Relaxed structures: YTlSeTe

In YTlSeTe, one Y atom in 7 was replaced by Zr or Sn. All runs used one cell of 28 atoms, in which the atoms and the lattice relaxed.

Zr substituting for Y in YTlSeTe (R3m), 1 in 7, spin-polarized, relaxed in r2SCAN:
{"group": "R3", "cell": {"a": 11.265, "c": 24.345}, "sites": [["Se", "3a", 0, 0, 0.3744], ["Se", "9b", 0.0463, 0.8159, 0.0388], ["Se", "9b", 0.1442, 0.429, 0.3735], ["Te", "3a", 0, 0, 0.5685], ["Te", "9b", 0.0479, 0.8103, 0.2361], ["Te", "9b", 0.1497, 0.4375, 0.5712], ["Tl", "3a", 0, 0, 0.1359], ["Tl", "9b", 0.0485, 0.8087, 0.8089], ["Tl", "9b", 0.1376, 0.4262, 0.1436], ["Y", "9b", 0.0488, 0.8089, 0.6462], ["Y", "9b", 0.1425, 0.4277, 0.98], ["Zr", "3a", 0, 0, 0.9805]]}

Zr substituting for Y in YTlSeTe (R3m), 1 in 7, spin-polarized, relaxed in PBEsol (doubtful):
{"group": "R3", "cell": {"a": 10.995, "c": 24.03}, "sites": [["Se", "3a", 0, 0, 0.6228], ["Se", "9b", 0.0494, 0.2376, 0.2903], ["Se", "9b", 0.1532, 0.7115, 0.6262], ["Te", "3a", 0, 0, 0.4325], ["Te", "9b", 0.0446, 0.2284, 0.0973], ["Te", "9b", 0.1432, 0.715, 0.4307], ["Tl", "3a", 0, 0, 0.8591], ["Tl", "9b", 0.0462, 0.2414, 0.5253], ["Tl", "9b", 0.1413, 0.7164, 0.8608], ["Y", "9b", 0.0486, 0.2396, 0.686], ["Y", "9b", 0.1432, 0.7167, 0.0202], ["Zr", "3a", 0, 0, 0.0215]]}

Sn substituting for Y in YTlSeTe (R3m), 1 in 7, relaxed in r2SCAN:
{"group": "R3", "cell": {"a": 11.358, "c": 24.204}, "sites": [["Se", "3a", 0, 0, 0.374], ["Se", "9b", 0.0473, 0.8124, 0.0396], ["Se", "9b", 0.1428, 0.4289, 0.3735], ["Sn", "3a", 0, 0, 0.9758], ["Te", "3a", 0, 0, 0.5691], ["Te", "9b", 0.0473, 0.8102, 0.2365], ["Te", "9b", 0.142, 0.4277, 0.5693], ["Tl", "3a", 0, 0, 0.1372], ["Tl", "9b", 0.0476, 0.8074, 0.8095], ["Tl", "9b", 0.1418, 0.4261, 0.1433], ["Y", "9b", 0.0464, 0.809, 0.647], ["Y", "9b", 0.143, 0.4292, 0.9807]]}

Sn substituting for Y in YTlSeTe (R3m), 1 in 7, relaxed in PBEsol:
{"group": "R3", "cell": {"a": 11.205, "c": 23.549}, "sites": [["Se", "3a", 0, 0, 0.6243], ["Se", "9b", 0.0465, 0.2377, 0.2911], ["Se", "9b", 0.1426, 0.7145, 0.6248], ["Sn", "3a", 0, 0, 0.025], ["Te", "3a", 0, 0, 0.4316], ["Te", "9b", 0.0491, 0.2444, 0.0992], ["Te", "9b", 0.1429, 0.7125, 0.4316], ["Tl", "3a", 0, 0, 0.8638], ["Tl", "9b", 0.0519, 0.2399, 0.5247], ["Tl", "9b", 0.1418, 0.7137, 0.8577], ["Y", "9b", 0.0472, 0.2377, 0.6856], ["Y", "9b", 0.142, 0.7128, 0.0192]]}
